Relaxed structures: Al2Cu

Films of Al2Cu with (100) faces were cut to different thicknesses. Each has the bulk's composition, and bare surfaces. The in-plane lattice was held at the bulk's, and all atoms relaxed.

The (100) surface of Al2Cu (I4/mcm), 6.0 Å film, relaxed in r2SCAN (VASP):
12
Lattice="5.9878 0 0 0 4.8123 0 0 0 17.9133" pbc="T T F"
Al 5.064 0 6.64
Al 0.923 2.406 6.64
Cu 2.994 1.203 7.401
Cu 2.994 3.609 7.401
Al 1.016 0 8.476
Al 4.972 2.406 8.476
Al 4.01 0 9.437
Al 1.978 2.406 9.437
Cu 0 1.203 10.512
Cu 0 3.609 10.512
Al 2.07 0 11.273
Al 3.917 2.406 11.273

The (100) surface of Al2Cu (I4/mcm), 6.0 Å film, relaxed in PBEsol (VASP):
12
Lattice="5.9962 0 0 0 4.8324 0 0 0 17.9133" pbc="T T F"
Al 5.058 0 6.616
Al 0.938 2.416 6.616
Cu 2.998 1.208 7.42
Cu 2.998 3.624 7.42
Al 1.015 0 8.456
Al 4.981 2.416 8.456
Al 4.014 0 9.457
Al 1.983 2.416 9.457
Cu 0 1.208 10.493
Cu 0 3.624 10.493
Al 2.06 0 11.297
Al 3.936 2.416 11.297

The (100) surface of Al2Cu (I4/mcm), 9.0 Å film, relaxed in r2SCAN (VASP):
18
Lattice="5.9878 0 0 0 4.8123 0 0 0 20.9113" pbc="T T F"
Al 5.04 0 6.82
Al 0.948 2.406 6.82
Cu 2.994 1.203 7.492
Cu 2.994 3.609 7.492
Al 1.081 0 8.506
Al 4.907 2.406 8.506
Al 3.952 0 9.545
Al 2.035 2.406 9.545
Cu 0 1.203 10.456
Cu 0 3.609 10.456
Al 2.035 0 11.366
Al 3.952 2.406 11.366
Al 4.907 0 12.405
Al 1.081 2.406 12.405
Cu 2.994 1.203 13.419
Cu 2.994 3.609 13.419
Al 0.948 0 14.091
Al 5.04 2.406 14.091

The (100) surface of Al2Cu (I4/mcm), 9.0 Å film, relaxed in PBEsol (VASP):
18
Lattice="5.9962 0 0 0 4.8324 0 0 0 20.9113" pbc="T T F"
Al 5.034 0 6.793
Al 0.962 2.416 6.793
Cu 2.998 1.208 7.506
Cu 2.998 3.624 7.506
Al 1.065 0 8.486
Al 4.932 2.416 8.486
Al 3.962 0 9.545
Al 2.034 2.416 9.545
Cu 0 1.208 10.456
Cu 0 3.624 10.456
Al 2.034 0 11.366
Al 3.962 2.416 11.366
Al 4.932 0 12.426
Al 1.065 2.416 12.426
Cu 2.998 1.208 13.406
Cu 2.998 3.624 13.406
Al 0.962 0 14.118
Al 5.034 2.416 14.118

The (100) surface of Al2Cu (I4/mcm), 12.0 Å film, relaxed in r2SCAN (VASP):
24
Lattice="5.9878 0 0 0 4.8123 0 0 0 23.9093" pbc="T T F"
Al 5.065 0 6.707
Al 0.923 2.406 6.707
Cu 2.994 1.203 7.448
Cu 2.994 3.609 7.448
Al 1.039 0 8.508
Al 4.949 2.406 8.508
Al 3.958 0 9.486
Al 2.03 2.406 9.486
Cu 0 1.203 10.514
Cu 0 3.609 10.514
Al 2.042 0 11.367
Al 3.946 2.406 11.367
Al 5.036 0 12.542
Al 0.952 2.406 12.542
Cu 2.994 1.203 13.395
Cu 2.994 3.609 13.395
Al 0.964 0 14.423
Al 5.024 2.406 14.423
Al 4.033 0 15.402
Al 1.955 2.406 15.402
Cu 0 1.203 16.461
Cu 0 3.609 16.461
Al 2.071 0 17.202
Al 3.917 2.406 17.202
